Relaxed structures: Zn5S3Se2

In Zn5S3Se2, a fraction x of the Se atoms was replaced by Te. Every composition used one cell of 20 atoms with 4 of these sites, and the atoms and the lattice relaxed.

Zn5S3TeSe (P1), relaxed in PBEsol:
20
Lattice="-0.0001 5.5527 -0.0009 -6.1952 -0.0009 6.2055 6.1991 -0.0012 6.2094" pbc="T T T"
S -0.583 3.6 1.91
Zn 1.227 4.942 2.539
S 3.073 3.604 3.085
Zn -1.208 2.082 3.584
S 0.631 0.836 4.287
Zn 2.352 2.302 4.871
Zn -3.845 5.079 4.869
Te 4.352 0.831 5.577
Te -1.845 3.607 5.575
Zn -6.112 2.428 6.22
Zn 0.085 5.205 6.221
Se -4.368 0.838 6.866
Se 1.829 3.614 6.868
Zn -2.448 2.128 7.611
Zn 3.749 4.904 7.613
S -0.581 0.822 8.118
Zn 1.229 2.165 8.747
S 3.075 0.827 9.293
Zn -1.206 4.857 9.791
S 0.633 3.611 10.494
